Relaxed structures: Hf2GaC

Hydrostatic pressure was applied to Hf2GaC. The atoms and the lattice relaxed at each pressure.

Hf2GaC (R3m), relaxed in SCAN+rVV10 (VASP):
{"group": "R3m", "cell": {"a": 3.237, "c": 20.929}, "sites": [["C", "3a", 0, 0, 0.6082], ["Ga", "3a", 0, 0, 0.4401], ["Hf", "3a", 0, 0, 0.214], ["Hf", "3a", 0, 0, 0.9992]]}

Hf2GaC (R3m), at 2 GPa, relaxed in r2SCAN (our DFT code):
{"group": "R3m", "cell": {"a": 3.252, "c": 21.023}, "sites": [["C", "3a", 0, 0, 0.3917], ["Ga", "3a", 0, 0, 0.5599], ["Hf", "3a", 0, 0, 0.0007], ["Hf", "3a", 0, 0, 0.7861]]}

Hf2GaC (R3m), at 2 GPa, relaxed in PBEsol (our DFT code):
{"group": "R3m", "cell": {"a": 3.228, "c": 20.931}, "sites": [["C", "3a", 0, 0, 0.608], ["Ga", "3a", 0, 0, 0.4401], ["Hf", "3a", 0, 0, 0.214], ["Hf", "3a", 0, 0, 0.9994]]}

Hf2GaC (R3m), at 2 GPa, relaxed in r2SCAN+SOC (our DFT code):
{"group": "R3m", "cell": {"a": 3.249, "c": 21.007}, "sites": [["C", "3a", 0, 0, 0.3917], ["Ga", "3a", 0, 0, 0.5599], ["Hf", "3a", 0, 0, 0.0007], ["Hf", "3a", 0, 0, 0.7862]]}

Hf2GaC (R3m), at 2 GPa, relaxed in SCAN+rVV10 (VASP):
{"group": "R3m", "cell": {"a": 3.224, "c": 20.835}, "sites": [["C", "3a", 0, 0, 0.6081], ["Ga", "3a", 0, 0, 0.4401], ["Hf", "3a", 0, 0, 0.2138], ["Hf", "3a", 0, 0, 0.9995]]}

Hf2GaC (R3m), at 2 GPa, relaxed in HSE06 (our DFT code):
{"group": "R3m", "cell": {"a": 3.253, "c": 21.151}, "sites": [["C", "3a", 0, 0, 0.6081], ["Ga", "3a", 0, 0, 0.4401], ["Hf", "3a", 0, 0, 0.2145], ["Hf", "3a", 0, 0, 0.9988]]}

Hf2GaC (R3m), at 4 GPa, relaxed in r2SCAN (our DFT code):
{"group": "R3m", "cell": {"a": 3.239, "c": 20.927}, "sites": [["C", "3a", 0, 0, 0.6082], ["Ga", "3a", 0, 0, 0.4401], ["Hf", "3a", 0, 0, 0.2136], ["Hf", "3a", 0, 0, 0.9995]]}

Hf2GaC (R3m), at 4 GPa, relaxed in PBEsol (our DFT code):
{"group": "R3m", "cell": {"a": 3.215, "c": 20.833}, "sites": [["C", "3a", 0, 0, 0.392], ["Ga", "3a", 0, 0, 0.5599], ["Hf", "3a", 0, 0, 0.0004], ["Hf", "3a", 0, 0, 0.7862]]}

Hf2GaC (R3m), at 4 GPa, relaxed in r2SCAN+SOC (our DFT code):
{"group": "R3m", "cell": {"a": 3.236, "c": 20.91}, "sites": [["C", "3a", 0, 0, 0.6082], ["Ga", "3a", 0, 0, 0.4401], ["Hf", "3a", 0, 0, 0.2136], ["Hf", "3a", 0, 0, 0.9996]]}

Hf2GaC (R3m), at 4 GPa, relaxed in SCAN+rVV10 (VASP):
{"group": "R3m", "cell": {"a": 3.212, "c": 20.747}, "sites": [["C", "3a", 0, 0, 0.3919], ["Ga", "3a", 0, 0, 0.5598], ["Hf", "3a", 0, 0, 0.0003], ["Hf", "3a", 0, 0, 0.7865]]}

Hf2GaC (R3m), at 4 GPa, relaxed in HSE06 (our DFT code):
{"group": "R3m", "cell": {"a": 3.24, "c": 21.053}, "sites": [["C", "3a", 0, 0, 0.3919], ["Ga", "3a", 0, 0, 0.5599], ["Hf", "3a", 0, 0, 0.001], ["Hf", "3a", 0, 0, 0.7858]]}

Hf2GaC (R3m), at 6 GPa, relaxed in r2SCAN (our DFT code):
{"group": "R3m", "cell": {"a": 3.227, "c": 20.829}, "sites": [["C", "3a", 0, 0, 0.3918], ["Ga", "3a", 0, 0, 0.5599], ["Hf", "3a", 0, 0, 0.0002], ["Hf", "3a", 0, 0, 0.7866]]}

Hf2GaC (R3m), at 6 GPa, relaxed in PBEsol (our DFT code):
{"group": "R3m", "cell": {"a": 3.203, "c": 20.743}, "sites": [["C", "3a", 0, 0, 0.608], ["Ga", "3a", 0, 0, 0.4401], ["Hf", "3a", 0, 0, 0.2136], ["Hf", "3a", 0, 0, 0.9999]]}

Hf2GaC (R3m), at 6 GPa, relaxed in r2SCAN+SOC (our DFT code):
{"group": "R3m", "cell": {"a": 3.224, "c": 20.818}, "sites": [["C", "3a", 0, 0, 0.6082], ["Ga", "3a", 0, 0, 0.4401], ["Hf", "3a", 0, 0, 0.2134], ["Hf", "3a", 0, 0, 0.9998]]}

Hf2GaC (R3m), at 6 GPa, relaxed in SCAN+rVV10 (VASP):
{"group": "R3m", "cell": {"a": 3.201, "c": 20.668}, "sites": [["C", "3a", 0, 0, 0.392], ["Ga", "3a", 0, 0, 0.5598], ["Hf", "3a", 0, 0, 0.0001], ["Hf", "3a", 0, 0, 0.7867]]}

Hf2GaC (R3m), at 6 GPa, relaxed in HSE06 (our DFT code):
{"group": "R3m", "cell": {"a": 3.227, "c": 20.961}, "sites": [["C", "3a", 0, 0, 0.3919], ["Ga", "3a", 0, 0, 0.5599], ["Hf", "3a", 0, 0, 0.0007], ["Hf", "3a", 0, 0, 0.786]]}

Hf2GaC (R3m), at 8 GPa, relaxed in r2SCAN (our DFT code):
{"group": "R3m", "cell": {"a": 3.215, "c": 20.744}, "sites": [["C", "3a", 0, 0, 0.3918], ["Ga", "3a", 0, 0, 0.5599], ["Hf", "3a", 0, 0, 0.7868], ["Hf", "3a", 0, 0, 0]]}

Hf2GaC (R3m), at 8 GPa, relaxed in PBEsol (our DFT code):
{"group": "R3m", "cell": {"a": 3.191, "c": 20.654}, "sites": [["C", "3a", 0, 0, 0.3921], ["Ga", "3a", 0, 0, 0.5599], ["Hf", "3a", 0, 0, 0.7867], ["Hf", "3a", 0, 0, 0.9999]]}

Hf2GaC (R3m), at 8 GPa, relaxed in r2SCAN+SOC (our DFT code):
{"group": "R3m", "cell": {"a": 3.212, "c": 20.733}, "sites": [["C", "3a", 0, 0, 0.6082], ["Ga", "3a", 0, 0, 0.4401], ["Hf", "3a", 0, 0, 0], ["Hf", "3a", 0, 0, 0.2132]]}

Hf2GaC (R3m), at 8 GPa, relaxed in SCAN+rVV10 (VASP):
{"group": "R3m", "cell": {"a": 3.19, "c": 20.59}, "sites": [["C", "3a", 0, 0, 0.392], ["Ga", "3a", 0, 0, 0.5597], ["Hf", "3a", 0, 0, 0.7869], ["Hf", "3a", 0, 0, 0.9999]]}

Hf2GaC (R3m), at 8 GPa, relaxed in HSE06 (our DFT code):
{"group": "R3m", "cell": {"a": 3.216, "c": 20.873}, "sites": [["C", "3a", 0, 0, 0.6081], ["Ga", "3a", 0, 0, 0.4401], ["Hf", "3a", 0, 0, 0.2138], ["Hf", "3a", 0, 0, 0.9995]]}
